Relaxed structures from a DFT study of interstitial As in TeO2 (P41212)

They can include metastable forms and reference structures, such as a clean host or a free molecule. Learned potentials proposed many of the starting structures, and made any amorphous part.

A periodic cell (AsO32Te16, charge -1), relaxed in HSE06:
49
Lattice="-9.6885 0 0 0 -9.6885 0 -4.8443 -4.8443 7.7035" pbc="T T T"
Te -9.479 -4.776 0.041
Te -4.548 -4.787 0.002
Te -1.111 -9.362 0.165
As -8.215 -9.344 0.214
O -7.994 -1.424 0.414
O -2.956 -6.14 0.49
O -3.439 -1.287 0.635
O -8.209 -6.252 0.684
O -4.152 -8.422 1.452
O -4.024 -3.765 1.515
O -8.89 -3.709 1.491
Te -2.503 -7.191 1.978
Te -7.37 -2.43 1.963
Te -2.658 -2.301 1.986
Te -7.578 -7.204 2.21
O -6.018 -5.52 2.334
O -10.954 -10.279 2.429
O -6.146 -10.293 2.365
O -9.194 -8.246 2.406
O -10.79 -5.594 2.426
O -8.519 -11.362 3.202
O -3.767 -11.412 3.378
O -3.669 -6.464 3.352
Te -5.039 -9.746 3.744
O -8.256 -6.185 3.655
Te -9.809 -9.702 3.824
Te -4.944 -5.004 3.754
Te -9.824 -4.934 3.886
O -6.841 -3.503 3.978
O -11.51 -3.562 4.147
O -6.565 -8.386 4.349
O -11.406 -8.491 4.361
O -5.708 -10.801 5.13
O -10.497 -10.958 5.169
O -5.543 -6.031 5.206
O -10.429 -6.034 5.286
Te -7.173 -12.162 5.49
Te -11.921 -12.233 5.675
Te -11.895 -7.466 5.851
Te -6.972 -7.312 5.854
O -12.773 -4.415 6.21
O -5.686 -12.949 6.327
O -13.094 -9.15 6.41
O -8.228 -9.037 6.406
O -8.282 -4.177 6.378
O -10.63 -12.647 7.026
O -10.687 -8.031 7.161
O -5.798 -7.955 7.155
Te -9.595 -14.26 7.661

A periodic cell (AsO32Te16, charge -2, net moment 1 μB), relaxed in HSE06:
49
Lattice="-9.6885 0 0 0 -9.6885 0 -4.8443 -4.8443 7.7035" pbc="T T T"
Te -9.5 -4.795 0.037
Te -4.553 -4.792 0.005
Te -1.131 -9.345 0.144
As -8.217 -9.348 0.213
O -8.021 -1.425 0.429
O -2.971 -6.164 0.484
O -3.443 -1.314 0.64
O -8.226 -6.28 0.669
O -4.168 -8.451 1.451
O -4.012 -3.788 1.524
O -8.901 -3.74 1.49
Te -2.482 -7.208 1.974
Te -7.351 -2.437 1.977
Te -2.636 -2.301 1.992
Te -7.563 -7.211 2.203
O -6.001 -5.508 2.326
O -10.954 -10.28 2.43
O -6.143 -10.319 2.391
O -9.162 -8.273 2.417
O -10.782 -5.621 2.422
O -8.539 -11.384 3.198
O -3.745 -11.407 3.384
O -3.654 -6.454 3.358
O -8.249 -6.174 3.632
Te -4.915 -4.997 3.74
Te -9.802 -9.716 3.834
Te -5.016 -9.722 3.75
Te -9.804 -4.916 3.876
O -6.83 -3.466 3.972
O -11.524 -3.569 4.134
O -11.389 -8.491 4.378
O -6.548 -8.36 4.352
O -5.711 -10.775 5.133
O -10.504 -10.975 5.164
O -5.548 -6.002 5.196
O -10.42 -6.027 5.267
Te -7.193 -12.132 5.489
Te -11.942 -12.246 5.667
Te -11.897 -7.453 5.866
Te -6.978 -7.287 5.858
O -12.784 -4.426 6.2
O -5.692 -12.912 6.335
O -13.105 -9.125 6.412
O -8.228 -9.027 6.412
O -8.287 -4.166 6.387
O -10.655 -12.661 7.015
O -10.685 -8.02 7.181
O -5.812 -7.922 7.162
Te -9.62 -14.287 7.655

A periodic cell (AsO32Te16, charge +5), relaxed in HSE06:
49
Lattice="-9.6885 0 0 0 -9.6885 0 -4.8443 -4.8443 7.7035" pbc="T T T"
Te -4.67 -4.801 0.038
Te -4.202 -0.098 0.022
O -3.089 -6.12 0.469
O -2.943 -1.484 0.502
O -7.98 -1.383 0.52
As -7.556 -9.416 0.583
O -7.952 -5.997 0.584
O -3.897 -8.673 1.478
O -4.104 -3.768 1.499
O -9.006 -3.634 1.479
O -8.586 -8.569 1.6
O -6.251 -10.039 1.978
Te -2.546 -6.978 2.024
Te -7.451 -2.587 2.028
Te -7.325 -6.845 2.142
Te -2.576 -2.374 2.155
O -11.131 -5.363 2.538
O -6.197 -5.187 2.465
O -11.067 -10.481 2.571
O -3.976 -11.335 3.174
O -3.921 -6.484 3.245
O -8.461 -11.474 3.384
O -8.672 -6.43 3.366
Te -5.083 -9.576 3.495
Te -4.855 -4.729 3.678
Te -9.929 -4.971 3.931
Te -9.978 -9.911 3.952
O -6.598 -3.41 4.083
O -6.611 -8.238 4.188
O -11.417 -8.565 4.371
O -11.703 -3.627 4.51
O -5.836 -10.594 4.915
O -10.41 -6.081 5.329
O -5.556 -5.596 5.324
Te -7.124 -11.925 5.436
O -10.496 -11.067 5.435
Te -7.231 -7.625 5.841
Te -12.084 -12.189 5.904
Te -11.919 -7.521 5.861
O -8.333 -9.185 6.284
O -13.122 -9.13 6.333
O -7.715 -4.299 6.548
O -5.636 -12.531 6.557
O -13.311 -4.356 6.739
O -5.847 -8.008 7.025
Te -5.574 -4.69 7.017
O -10.687 -8.024 7.186
O -11.191 -13.204 7.46
Te -14.326 -9.59 7.679

A periodic cell (AsO32Te16, charge +3), relaxed in HSE06:
49
Lattice="-9.6885 0 0 0 -9.6885 0 -4.8443 -4.8443 7.7035" pbc="T T T"
O -3.469 -6.246 0.342
O -7.968 -1.329 0.348
O -7.961 -6.122 0.401
O -3.101 -1.311 0.365
O -3.966 -8.706 1.222
O -4.174 -3.671 1.302
O -8.969 -8.631 1.374
As -4.569 -7.068 1.438
O -8.974 -3.666 1.364
Te -7.427 -2.331 1.849
Te -2.695 -2.348 1.905
Te -7.658 -7.124 1.956
O -11.127 -10.362 2.542
O -6.375 -10.36 2.484
Te -1.698 -7.231 2.521
O -11.275 -5.344 2.797
O -3.583 -6.923 2.931
O -6.785 -5.436 2.875
O -9.183 -6.67 3.022
O -8.689 -11.626 3.237
O -3.937 -11.538 3.212
Te -9.727 -10.047 3.731
Te -5.095 -9.883 3.778
Te -5.327 -4.836 3.875
Te -9.846 -4.716 3.936
O -6.528 -8.364 4.275
O -11.315 -8.038 4.27
O -11.292 -3.417 4.349
O -6.472 -3.412 4.432
O -10.346 -10.785 5.326
O -5.576 -10.774 5.347
O -5.511 -5.95 5.353
O -10.345 -5.763 5.398
Te -7.097 -7.395 5.759
Te -11.932 -12.203 5.885
Te -12.071 -7.167 5.887
Te -7.138 -12.163 5.962
O -8.314 -8.994 6.213
O -8.327 -4.192 6.182
O -13.217 -4.111 6.235
O -13.098 -8.862 6.253
O -5.91 -7.942 7.112
O -10.75 -7.73 7.059
O -10.743 -12.88 7.157
O -5.932 -12.757 7.239
Te -9.61 -9.432 7.475
Te -9.497 -4.937 7.47
Te -14.411 -14.399 7.567
Te -14.344 -9.479 7.56

A periodic cell (AsO32Te16, charge -3), relaxed in HSE06:
49
Lattice="-9.6885 0 0 0 -9.6885 0 -4.8443 -4.8443 7.7035" pbc="T T T"
Te -4.175 -9.392 0.07
O -2.501 -8.493 0.103
Te -9.719 -4.623 0.071
Te -4.542 -4.606 0.116
O -3.336 -1.465 0.534
O -8.126 -5.675 0.847
O -8.087 -0.915 0.775
O -3.212 -6.008 0.863
O -9.446 -8.053 1.149
O -9.366 -3.299 1.329
O -4.679 -3.864 1.816
O -4.159 -8.566 1.947
Te -7.563 -7.091 1.946
Te -7.491 -2.154 2.012
Te -2.533 -2.293 2.073
Te -2.622 -7.209 2.192
O -11.073 -10.536 2.318
O -6.116 -10.408 2.424
O -6.131 -5.849 2.546
O -10.991 -5.524 2.572
O -3.768 -11.447 3.363
O -8.552 -11.298 3.474
O -8.597 -6.484 3.521
O -3.683 -6.509 3.618
Te -9.776 -9.675 3.85
Te -5.104 -4.999 3.85
Te -5.056 -9.794 3.866
Te -9.862 -4.96 3.941
O -6.761 -3.571 3.962
O -6.425 -8.246 4.064
O -11.575 -3.499 4.343
O -11.522 -8.393 4.453
O -10.562 -10.774 5.106
O -5.928 -10.76 5.183
O -8.59 -9.067 5.283
O -5.77 -6.006 5.32
O -10.528 -6.001 5.362
Te -7.307 -7.465 5.532
Te -7.172 -12.501 5.673
Te -12.199 -12.062 5.698
O -8.371 -4.487 5.822
Te -12.031 -7.353 5.897
O -5.42 -13.012 6.163
O -13.42 -8.927 6.383
O -12.785 -13.772 6.652
O -6.379 -8.251 6.973
O -10.918 -8.047 7.237
Te -14.403 -14.236 7.587
As -10.488 -11.895 7.577

A periodic cell (AsO32Te16, charge +5), relaxed in DD-RSH-CAM:
49
Lattice="-9.6885 0 0 0 -9.6885 0 -4.8443 -4.8443 7.7035" pbc="T T T"
Te -4.648 -0.022 0.026
O -8.106 -0.895 0.536
O -8.067 -5.848 0.609
O -3.108 -1.041 0.643
O -3.308 -6.236 0.971
O -9.315 -8.329 1.22
As -4.793 -7.018 1.159
O -9.088 -3.38 1.252
O -4.112 -3.323 1.368
O -4.188 -8.572 1.599
Te -7.778 -7.251 1.761
Te -2.429 -2.312 1.832
Te -7.555 -2.175 1.763
O -5.731 -6.192 2.244
O -10.876 -10.368 2.325
O -6.12 -10.43 2.415
Te -2.088 -7.151 2.388
O -10.809 -5.525 2.495
O -8.562 -11.428 3.299
O -8.565 -6.615 3.316
O -3.263 -11.545 3.539
O -3.321 -6.62 3.65
Te -9.716 -9.884 3.676
Te -5.27 -9.801 3.914
Te -9.689 -4.988 3.944
Te -4.868 -4.927 4.226
O -11.3 -8.324 4.279
O -11.29 -3.706 4.346
O -6.764 -8.683 4.362
O -6.548 -3.936 4.492
O -10.523 -10.848 5.075
O -5.485 -6.389 5.119
Te -12.042 -11.979 5.203
O -5.636 -11.125 5.168
O -10.379 -6.043 5.279
Te -7.147 -12.346 5.739
Te -7.157 -7.398 5.693
Te -12.047 -7.288 5.654
O -4.054 -4.334 5.943
O -13.221 -8.941 6.209
O -8.492 -8.88 6.253
O -8.458 -4.257 6.349
O -6.11 -7.937 7.108
O -6.122 -12.823 7.183
O -10.895 -7.77 7.154
O -10.441 -12.443 7.524
Te -4.975 -14.433 7.609
Te -14.365 -9.43 7.608
Te -9.668 -9.102 7.632

A periodic cell (AsO32Te16, charge +4, net moment 1 μB), relaxed in DD-RSH-CAM:
49
Lattice="-9.6885 0 0 0 -9.6885 0 -4.8443 -4.8443 7.7035" pbc="T T T"
O -8.072 -6.168 0.424
O -7.999 -1.321 0.385
O -3.071 -1.159 0.405
O -3.692 -6.092 0.55
O -9.033 -8.678 1.32
O -4.01 -8.624 1.282
O -4.188 -3.489 1.293
O -8.961 -3.677 1.359
As -4.613 -7.001 1.649
Te -7.839 -7.297 1.85
Te -7.435 -2.334 1.83
Te -2.685 -2.272 1.863
O -6.376 -10.397 2.47
O -5.774 -5.62 2.474
O -11.092 -10.375 2.591
Te -1.699 -7.242 2.597
O -11.287 -5.384 2.864
O -3.583 -6.917 3.046
O -9.197 -6.726 3.005
O -8.669 -11.649 3.241
O -3.89 -11.467 3.18
Te -9.713 -10.122 3.774
Te -5.109 -9.949 3.76
Te -4.985 -4.762 3.958
Te -9.92 -4.692 4.008
O -11.292 -8.018 4.321
O -6.56 -3.694 4.307
O -6.566 -8.523 4.354
O -11.317 -3.434 4.401
O -5.574 -11.02 5.202
O -10.334 -10.882 5.34
O -5.42 -5.982 5.259
O -10.401 -5.758 5.423
Te -7.087 -7.452 5.746
Te -7.074 -12.288 5.789
Te -11.9 -12.161 5.912
Te -12.056 -7.129 5.893
O -8.408 -4.171 6.19
O -8.308 -8.937 6.332
O -13.059 -8.831 6.31
O -13.196 -4.131 6.278
O -5.93 -12.898 7.092
O -5.878 -7.887 7.095
O -10.756 -7.628 7.081
O -10.796 -12.822 7.229
Te -14.343 -9.412 7.547
Te -9.486 -4.866 7.534
Te -4.739 -4.794 7.484
Te -9.653 -9.315 7.554

A periodic cell (AsO32Te16, charge +3), relaxed in DD-RSH-CAM:
49
Lattice="-9.6885 0 0 0 -9.6885 0 -4.8443 -4.8443 7.7035" pbc="T T T"
O -3.095 -1.286 0.435
O -7.956 -6.053 0.458
O -7.933 -1.262 0.452
O -3.156 -6.452 0.671
O -4.126 -8.762 1.284
O -4.194 -3.614 1.28
O -8.95 -8.556 1.378
As -4.628 -7.08 1.367
O -8.962 -3.625 1.367
Te -7.444 -2.288 1.909
Te -2.686 -2.324 1.94
Te -7.658 -7.079 1.97
Te -1.988 -7.212 2.349
O -11.151 -10.406 2.545
O -6.364 -10.385 2.553
O -11.302 -5.41 2.746
O -6.558 -5.434 2.765
O -3.778 -6.976 2.969
O -9.062 -6.588 3.086
O -8.705 -11.55 3.249
O -3.93 -11.54 3.22
Te -9.781 -10.025 3.723
Te -5.096 -9.918 3.82
Te -9.877 -4.832 3.886
Te -5.272 -4.796 3.899
O -11.449 -8.016 4.204
O -6.477 -8.402 4.321
O -11.321 -3.488 4.342
O -6.544 -3.493 4.447
O -5.614 -10.87 5.322
O -10.391 -10.77 5.289
O -5.488 -5.961 5.313
O -10.38 -5.837 5.347
Te -7.001 -7.377 5.758
Te -12.053 -7.209 5.798
Te -11.881 -12.265 5.858
Te -7.089 -12.223 5.974
O -8.241 -8.96 6.277
O -13.054 -8.869 6.283
O -8.258 -4.251 6.267
O -13.133 -4.141 6.3
O -10.712 -7.808 6.964
O -10.636 -12.899 7.071
O -5.825 -7.912 7.085
O -5.85 -12.807 7.187
Te -9.6 -9.305 7.449
Te -9.46 -4.973 7.479
Te -14.321 -14.399 7.611
Te -14.288 -9.448 7.586

A periodic cell (AsO32Te16, charge +2, net moment 1 μB), relaxed in DD-RSH-CAM:
49
Lattice="-9.6885 0 0 0 -9.6885 0 -4.8443 -4.8443 7.7035" pbc="T T T"
O -3.013 -5.903 0.406
O -7.676 -5.797 0.366
O -3.018 -1.081 0.526
O -8.018 -0.894 0.754
O -9.2 -8.164 1.147
As -6.34 -6.378 1.211
O -4.125 -8.347 1.261
O -8.947 -3.462 1.296
O -4.052 -3.506 1.29
Te -2.613 -7.023 1.848
Te -2.518 -2.258 1.87
Te -7.485 -2.218 1.938
O -10.983 -10.412 2.507
O -6.065 -10.38 2.544
Te -7.821 -8.231 2.533
O -10.979 -5.573 2.485
O -6.298 -5.226 2.557
O -3.869 -6.456 3.086
O -3.675 -11.505 3.278
O -8.567 -11.471 3.391
O -8.597 -6.845 3.471
Te -4.832 -9.965 3.848
Te -4.969 -4.861 3.849
Te -9.921 -9.954 3.939
Te -9.853 -5.093 3.862
O -6.456 -8.391 4.33
O -11.358 -8.535 4.356
O -11.316 -3.747 4.363
O -6.512 -3.617 4.36
O -5.468 -6.018 5.209
O -5.472 -10.939 5.277
O -10.374 -6.118 5.303
O -10.423 -10.988 5.365
Te -7.118 -12.239 5.733
Te -11.989 -12.402 5.75
Te -11.89 -7.444 5.755
Te -6.984 -7.307 5.751
O -8.345 -8.898 6.136
O -13.241 -8.927 6.195
O -13.313 -4.209 6.232
O -8.43 -4.105 6.212
O -6.051 -12.871 7.099
O -10.809 -8.024 7.144
O -5.921 -7.997 7.107
O -10.926 -12.936 7.156
Te -14.475 -14.354 7.613
Te -9.442 -14.391 7.648
Te -14.255 -9.472 7.634
Te -9.351 -9.426 7.571

A periodic cell (AsO32Te16, charge +1), relaxed in DD-RSH-CAM:
49
Lattice="-9.6885 0 0 0 -9.6885 0 -4.8443 -4.8443 7.7035" pbc="T T T"
O -3.035 -5.931 0.408
O -7.642 -5.738 0.398
O -3.008 -1.097 0.521
O -8.011 -0.908 0.729
O -9.12 -8.088 1.007
O -4.124 -8.386 1.267
As -6.314 -6.407 1.271
O -8.936 -3.464 1.329
O -4.054 -3.512 1.295
Te -2.625 -7.039 1.845
Te -2.516 -2.254 1.88
Te -7.47 -2.205 1.942
O -10.97 -10.392 2.504
O -6.044 -10.365 2.523
Te -7.836 -8.207 2.478
O -10.986 -5.58 2.461
O -6.381 -5.329 2.698
O -3.869 -6.47 3.098
O -3.668 -11.483 3.281
O -8.542 -11.449 3.39
O -8.706 -6.874 3.469
Te -9.827 -5.141 3.829
Te -4.849 -9.932 3.855
Te -4.983 -4.872 3.87
Te -9.939 -9.939 3.963
O -6.401 -8.359 4.323
O -11.336 -3.753 4.327
O -11.408 -8.53 4.378
O -6.511 -3.593 4.363
O -10.462 -11.05 5.339
O -5.494 -10.918 5.271
O -10.408 -6.1 5.293
O -5.425 -5.993 5.268
Te -11.98 -12.419 5.727
Te -7.131 -12.229 5.73
Te -11.927 -7.413 5.764
Te -6.95 -7.326 5.771
O -13.226 -8.932 6.22
O -8.289 -8.851 6.157
O -13.326 -4.248 6.178
O -8.435 -4.099 6.211
O -10.94 -13.014 7.132
O -6.067 -12.875 7.084
O -5.895 -7.993 7.131
O -10.81 -7.937 7.146
Te -9.368 -9.4 7.549
Te -9.458 -14.405 7.634
Te -4.776 -14.345 7.58
Te -14.188 -9.513 7.68

A periodic cell (AsO32Te16, net moment 1 μB), relaxed in DD-RSH-CAM:
49
Lattice="-9.6885 0 0 0 -9.6885 0 -4.8443 -4.8443 7.7035" pbc="T T T"
As -8.045 -9.432 0.146
Te -0.953 -9.265 0.347
O -7.909 -1.488 0.387
O -3.059 -6.024 0.596
O -3.297 -1.224 0.602
O -8.224 -6.209 0.676
O -4.168 -8.388 1.434
O -8.907 -3.682 1.44
O -4.128 -3.655 1.457
Te -2.706 -2.333 1.949
Te -7.39 -2.449 1.977
Te -2.609 -7.059 2.056
O -9.285 -8.275 2.19
Te -7.663 -7.191 2.158
O -6.17 -10.366 2.36
O -10.922 -10.333 2.435
O -6.09 -5.533 2.414
O -10.898 -5.584 2.483
O -8.519 -11.403 3.203
O -3.765 -11.4 3.325
O -3.734 -6.466 3.41
O -8.409 -6.295 3.61
Te -5.075 -9.8 3.72
Te -9.826 -9.734 3.81
Te -5.065 -4.992 3.822
Te -9.863 -4.948 3.887
O -11.453 -3.554 4.139
O -6.762 -3.574 4.142
O -11.347 -8.479 4.328
O -6.573 -8.45 4.345
O -10.501 -10.92 5.135
O -5.68 -10.863 5.094
O -5.65 -6.022 5.243
O -10.456 -6.01 5.285
Te -11.855 -12.248 5.646
Te -7.119 -12.184 5.59
Te -11.875 -7.48 5.808
Te -7.015 -7.401 5.819
O -12.727 -4.447 6.169
O -13.051 -9.134 6.411
O -8.221 -9.067 6.426
O -8.152 -4.148 6.453
O -5.642 -12.821 6.561
O -10.544 -12.698 6.913
O -10.65 -8.011 7.083
O -5.787 -7.941 7.095
Te -9.501 -14.25 7.663
Te -14.306 -9.569 7.695
Te -9.434 -9.584 7.697

A periodic cell (AsO32Te16, charge -1), relaxed in DD-RSH-CAM:
49
Lattice="-9.6885 0 0 0 -9.6885 0 -4.8443 -4.8443 7.7035" pbc="T T T"
Te -9.441 -4.761 0.037
Te -4.52 -4.737 0.03
As -8.191 -9.367 0.224
Te -1.092 -9.356 0.16
O -7.962 -1.417 0.431
O -2.968 -6.059 0.556
O -8.268 -6.258 0.734
O -3.45 -1.214 0.675
O -4.168 -8.345 1.412
O -8.882 -3.699 1.474
O -4.04 -3.694 1.513
Te -2.53 -7.14 1.993
Te -7.394 -2.432 1.972
Te -2.69 -2.255 1.981
Te -7.646 -7.217 2.223
O -5.99 -5.489 2.323
O -10.962 -10.262 2.423
O -6.155 -10.312 2.396
O -9.207 -8.255 2.444
O -10.801 -5.624 2.451
O -8.541 -11.352 3.167
O -3.651 -6.407 3.34
O -3.76 -11.384 3.375
O -8.286 -6.159 3.636
Te -4.961 -5.001 3.741
Te -5.077 -9.763 3.764
Te -9.847 -9.735 3.825
Te -9.855 -4.956 3.895
O -6.883 -3.495 3.972
O -11.544 -3.634 4.164
O -11.382 -8.512 4.385
O -6.58 -8.448 4.376
O -10.565 -11.015 5.077
O -5.701 -10.855 5.113
O -5.564 -6.081 5.125
O -10.446 -6.069 5.264
Te -7.151 -12.198 5.499
Te -11.928 -12.279 5.654
Te -6.931 -7.339 5.845
Te -11.855 -7.486 5.856
O -12.742 -4.445 6.245
O -5.685 -13.035 6.276
O -8.283 -4.15 6.389
O -13.005 -9.174 6.478
O -8.175 -9.003 6.477
O -10.622 -12.654 6.97
O -10.63 -8.011 7.131
O -5.699 -7.956 7.069
Te -9.584 -14.207 7.663

A periodic cell (AsO32Te16, charge -2, net moment 1 μB), relaxed in DD-RSH-CAM:
49
Lattice="-9.6885 0 0 0 -9.6885 0 -4.8443 -4.8443 7.7035" pbc="T T T"
Te -9.45 -4.778 0.034
Te -4.515 -4.742 0.037
Te -1.113 -9.332 0.134
As -8.193 -9.37 0.221
O -7.997 -1.415 0.45
O -2.993 -6.083 0.553
O -8.277 -6.287 0.717
O -3.45 -1.242 0.678
O -4.197 -8.374 1.404
O -8.89 -3.735 1.481
O -4.019 -3.715 1.528
Te -2.515 -7.164 1.989
Te -7.376 -2.434 1.996
Te -2.667 -2.253 1.986
Te -7.632 -7.228 2.216
O -5.961 -5.475 2.319
O -6.165 -10.355 2.44
O -10.972 -10.252 2.428
O -10.785 -5.659 2.442
O -9.178 -8.279 2.454
O -8.58 -11.376 3.16
O -3.74 -11.384 3.383
O -3.625 -6.387 3.353
O -8.274 -6.148 3.614
Te -4.922 -4.994 3.733
Te -9.846 -9.751 3.837
Te -5.054 -9.74 3.774
Te -9.837 -4.94 3.883
O -6.882 -3.444 3.957
O -11.562 -3.646 4.147
O -11.368 -8.514 4.4
O -6.561 -8.415 4.373
O -10.59 -11.032 5.067
O -5.71 -10.818 5.127
O -5.563 -6.052 5.121
O -10.445 -6.073 5.235
Te -7.179 -12.164 5.499
Te -11.957 -12.296 5.641
Te -6.928 -7.313 5.848
Te -11.848 -7.473 5.87
O -12.752 -4.466 6.233
O -5.692 -12.997 6.272
O -8.287 -4.129 6.4
O -12.997 -9.157 6.491
O -8.161 -8.998 6.491
O -10.648 -12.67 6.946
O -10.613 -7.99 7.144
O -5.701 -7.926 7.072
Te -9.621 -14.234 7.649

A periodic cell (AsO32Te16, charge +5), relaxed in DD-RSH-CAM:
49
Lattice="-9.6885 0 0 0 -9.6885 0 -4.8443 -4.8443 7.7035" pbc="T T T"
Te -4.662 -4.783 0.038
Te -4.152 -0.083 0.015
O -3.098 -6.075 0.508
O -2.931 -1.461 0.523
O -7.946 -1.355 0.533
As -7.548 -9.396 0.594
O -7.956 -5.967 0.622
O -3.882 -8.65 1.437
O -9.002 -3.6 1.435
O -4.121 -3.733 1.459
O -8.549 -8.534 1.599
O -6.262 -9.996 1.983
Te -2.571 -6.941 2.038
Te -7.481 -2.571 2.008
Te -7.328 -6.823 2.148
Te -2.627 -2.358 2.154
O -6.205 -5.191 2.493
O -11.1 -10.525 2.617
O -11.129 -5.379 2.556
O -4.022 -11.302 3.116
O -3.935 -6.43 3.228
O -8.665 -6.395 3.347
O -8.465 -11.473 3.35
Te -5.124 -9.568 3.474
Te -4.889 -4.716 3.692
Te -9.943 -5.004 3.941
Te -10.011 -9.947 3.966
O -6.594 -3.423 4.092
O -6.627 -8.275 4.211
O -11.414 -8.63 4.415
O -11.694 -3.69 4.563
O -5.847 -10.618 4.86
O -10.421 -6.156 5.279
O -5.538 -5.563 5.328
Te -7.092 -11.937 5.418
O -10.505 -11.121 5.415
Te -7.23 -7.663 5.848
Te -12.06 -12.233 5.915
Te -11.9 -7.552 5.859
O -8.321 -9.184 6.309
O -13.097 -9.122 6.373
O -5.627 -12.543 6.525
O -7.671 -4.301 6.559
O -13.32 -4.338 6.779
O -5.837 -8.048 6.987
Te -5.561 -4.671 7.009
O -10.666 -8.039 7.155
O -11.203 -13.218 7.47
Te -14.303 -9.582 7.682

A periodic cell (AsO32Te16, charge +3), relaxed in DD-RSH-CAM:
49
Lattice="-9.6885 0 0 0 -9.6885 0 -4.8443 -4.8443 7.7035" pbc="T T T"
O -3.504 -6.215 0.371
O -7.979 -6.098 0.441
O -7.954 -1.294 0.387
O -3.095 -1.265 0.403
O -3.992 -8.676 1.2
O -8.957 -3.633 1.334
O -4.161 -3.629 1.265
O -8.976 -8.606 1.352
As -4.571 -7.053 1.448
Te -7.435 -2.315 1.847
Te -2.718 -2.322 1.904
Te -7.701 -7.107 1.965
O -6.398 -10.383 2.522
Te -1.713 -7.23 2.528
O -11.14 -10.389 2.576
O -11.297 -5.368 2.826
O -3.575 -6.943 2.911
O -6.868 -5.456 2.911
O -9.219 -6.658 3.006
O -8.701 -11.618 3.205
O -3.959 -11.52 3.182
Te -9.731 -10.087 3.727
Te -5.117 -9.908 3.782
Te -5.402 -4.868 3.861
Te -9.881 -4.731 3.929
O -6.515 -8.406 4.311
O -11.316 -8.009 4.27
O -11.3 -3.442 4.371
O -6.491 -3.444 4.442
O -10.338 -10.826 5.299
O -5.59 -10.827 5.313
O -5.537 -5.969 5.321
O -10.345 -5.765 5.383
Te -7.072 -7.426 5.766
Te -11.903 -12.22 5.887
Te -12.035 -7.165 5.879
Te -7.103 -12.189 5.953
O -8.287 -8.996 6.248
O -8.302 -4.187 6.207
O -13.063 -8.832 6.27
O -13.183 -4.098 6.265
O -10.717 -7.734 7.01
O -10.71 -12.877 7.132
O -5.877 -7.946 7.087
O -5.905 -12.782 7.203
Te -9.589 -9.414 7.48
Te -9.46 -4.916 7.47
Te -14.375 -14.383 7.563
Te -14.297 -9.445 7.554

A periodic cell (AsO32Te16, charge -3), relaxed in DD-RSH-CAM:
49
Lattice="-9.6885 0 0 0 -9.6885 0 -4.8443 -4.8443 7.7035" pbc="T T T"
Te -4.133 -9.397 0.1
O -2.519 -8.432 0.106
Te -9.694 -4.576 0.077
Te -4.562 -4.624 0.132
O -3.286 -1.407 0.57
O -8.011 -0.78 0.838
O -3.279 -6.001 0.916
O -9.408 -7.971 1.016
O -8.145 -5.578 0.957
O -9.368 -3.198 1.245
O -4.788 -3.908 1.806
O -4.123 -8.56 1.934
Te -7.623 -7.063 1.941
Te -7.481 -2.073 2.023
Te -2.523 -2.285 2.089
Te -2.677 -7.213 2.198
O -11.059 -10.579 2.362
O -6.085 -10.44 2.483
O -6.169 -5.921 2.598
O -11.021 -5.469 2.572
O -3.769 -11.458 3.34
O -8.543 -11.241 3.464
O -8.678 -6.53 3.488
O -3.712 -6.529 3.608
Te -5.153 -5.025 3.842
Te -5.052 -9.826 3.924
Te -9.765 -9.668 3.864
Te -9.892 -4.996 3.921
O -6.781 -3.638 3.978
O -6.41 -8.302 4.085
O -11.52 -3.447 4.31
O -11.513 -8.39 4.464
O -10.56 -10.754 5.102
O -5.864 -10.798 5.216
O -8.584 -9.076 5.251
O -10.575 -5.987 5.337
O -5.796 -6.043 5.294
Te -7.283 -7.499 5.518
Te -7.198 -12.615 5.694
Te -12.154 -12.042 5.658
Te -12.019 -7.381 5.898
O -8.317 -4.546 5.876
O -5.456 -13.11 6.136
O -13.385 -8.935 6.4
O -12.785 -13.763 6.562
O -6.36 -8.272 6.928
O -10.893 -8.052 7.202
Te -14.331 -14.218 7.545
As -10.52 -11.897 7.586
